Crystal record: Zr3S3Se2Te (R3)

Zr3S3Se2Te was derived from Hf3S3Se2Te (R3; itself made from HfSe2 by substitution) by replacing Hf by Zr.

r2SCAN+D3(BJ): meta-GGA DFT, gave the structure
HSE06+D3(BJ): hybrid DFT, relaxed for itself
rVV10: plane-wave DFT, relaxed for itself

Computing times, on virtual CPUs of a shared AMD EPYC server
Method | k-points | One run
r2SCAN+D3(BJ) | 6×6×6 | 2 min on 1 CPU
rVV10 | 6×6×6 | 82 s on 1 CPU
HSE06+D3(BJ) | 6×6×6 | 86 s on 8 CPUs
One run is the wall time to compute the 9-atom cell from scratch, at fixed geometry with those k-points, plus any analysis of its bands, orbitals and charges, which differs between methods.

Spin-orbit coupling is left out of the properties listed below, though the crystal holds Te. The formation energy's elemental references include the S8 molecule. HSE06+D3(BJ): In tests on layered crystals, this functional made a layer's own lattice about 1% too small, and put the layers about 3% too close.

Trigonal, R3 (No. 146, hexagonal axes), with a = 6.515 Å, c = 18.562 Å
S 9b (0.3328, 0.3376, 0.2540)
Se 3a (0, 0, 0.4142), 3a (0, 0, 0.0809)
Te 3a (0, 0, 0.7621)
Zr 9b (0.3333, 0.0047, 0.3270)

Zr has 3 S at 2.56, 2 Se at 2.70 and 1 Te at 2.90 Å.

At 0 K, r2SCAN+D3(BJ) finds no imaginary vibration at the zone centre.

Property | Method and value
Band gap (eV) | r2SCAN+D3(BJ) gives 0.62, HSE06+D3(BJ) gives 0.73, rVV10 gives 0.32
Formation energy (eV/atom) | r2SCAN+D3(BJ) gives −1.637, HSE06+D3(BJ) gives −1.612, rVV10 gives −1.425
Volume per atom (Å³) | r2SCAN+D3(BJ) gives 25.27, HSE06+D3(BJ) gives 23.49, rVV10 gives 25.69
Bulk modulus (GPa) | rVV10 gives 34
Harmonic-mean electron mass (m_e) | r2SCAN+D3(BJ) gives 0.629, rVV10 gives 0.630
Harmonic-mean hole mass (m_e) | r2SCAN+D3(BJ) gives 0.29, rVV10 gives 0.26
Shear modulus (GPa) | rVV10 gives 21

In r2SCAN+D3(BJ) the gap is indirect; the valence edge is mainly Se p, Te p and S p; the conduction edge is mainly Zr d.